Relaxed structures: TiSn3S8

One point defect at a time was put into TiSn3S8: S vacancy (next to 3 Sn); Sn vacancy; Ti interstitial. The perfect cell has 24 atoms. Its lattice was held, and the atoms relaxed.

A neutral S vacancy (next to 3 Sn) in TiSn3S8 (R-3m), 24-atom cell, relaxed in r2SCAN (VASP):
23
Lattice="3.6854 6.3833 0 3.6854 -6.3833 0 0 -4.2555 -11.659" pbc="T T T"
Ti 0.257 -4.409 -11.635
S 3.959 -8.648 -10.39
S 5.778 -5.497 -10.39
S 1.796 -5.298 -10.06
Sn 5.314 -3.074 -9.186
Sn 1.579 -3.18 -8.517
Sn 3.539 0.214 -8.517
S 3.53 -4.089 -7.286
S 5.301 -1.021 -7.286
S 3.307 2.341 -7.294
S 1.858 -1.079 -7.191
Ti 3.855 -2.231 -5.816
S 3.633 -6.358 -4.357
S 1.958 -3.156 -4.429
S 5.483 -3.171 -4.407
S 3.707 -0.126 -4.429
Sn 1.874 -1.088 -2.992
Sn 3.659 -4.283 -2.864
Sn 5.534 -1.035 -2.864
S 3.747 -2.169 -1.462
S 1.849 0.938 -1.472
S 3.792 4.305 -1.472
S 5.692 0.963 -1.262

A neutral Sn vacancy in TiSn3S8 (R-3m), 24-atom cell, relaxed in r2SCAN (VASP):
{"group": "C2/m", "cell": {"a": 12.767, "b": 7.371, "c": 12.411, "beta": 110.05}, "sites": [["S", "4i", 0.1155, 0.5, 0.8666], ["S", "4i", 0.1223, 0.5, 0.3749], ["S", "4i", 0.1411, 0, 0.3728], ["S", "4i", 0.1851, 0, 0.8613], ["S", "8j", 0.1175, 0.1393, 0.1157], ["S", "8j", 0.1263, 0.2513, 0.6282], ["Sn", "2d", 0, 0.5, 0.5], ["Sn", "4e", 0.25, 0.25, 0], ["Sn", "4f", 0.25, 0.25, 0.5], ["Ti", "4i", 0.2197, 0.5, 0.7427]]}

A neutral Ti interstitial in TiSn3S8 (R-3m), 24-atom cell, relaxed in r2SCAN (VASP):
{"group": "R3m", "cell": {"a": 7.371, "c": 34.977}, "sites": [["S", "3a", 0, 0, 0.1142], ["S", "3a", 0, 0, 0.3584], ["S", "3a", 0, 0, 0.6133], ["S", "3a", 0, 0, 0.8623], ["S", "9b", 0.0091, 0.5045, 0.6151], ["S", "9b", 0.0129, 0.5065, 0.1133], ["S", "9b", 0.1739, 0.3478, 0.6924], ["S", "9b", 0.1793, 0.3587, 0.1928], ["Sn", "9b", 0.1708, 0.3416, 0.0674], ["Sn", "9b", 0.1719, 0.3439, 0.5743], ["Ti", "3a", 0, 0, 0.1774], ["Ti", "3a", 0, 0, 0.4792], ["Ti", "3a", 0, 0, 0.9891]]}

A neutral Ti interstitial in TiSn3S8 (R-3m), 24-atom cell, relaxed in PBEsol (VASP):
{"group": "R3m", "cell": {"a": 7.322, "c": 34.444}, "sites": [["S", "3a", 0, 0, 0.1181], ["S", "3a", 0, 0, 0.3644], ["S", "3a", 0, 0, 0.6222], ["S", "3a", 0, 0, 0.8642], ["S", "9b", 0.011, 0.5055, 0.621], ["S", "9b", 0.027, 0.5135, 0.1205], ["S", "9b", 0.1697, 0.3395, 0.6967], ["S", "9b", 0.1712, 0.3423, 0.1986], ["Sn", "9b", 0.0083, 0.5042, 0.2452], ["Sn", "9b", 0.0104, 0.5052, 0.7382], ["Ti", "3a", 0, 0, 0.5006], ["Ti", "3a", 0, 0, 0.8005], ["Ti", "3a", 0, 0, 0.9901]]}
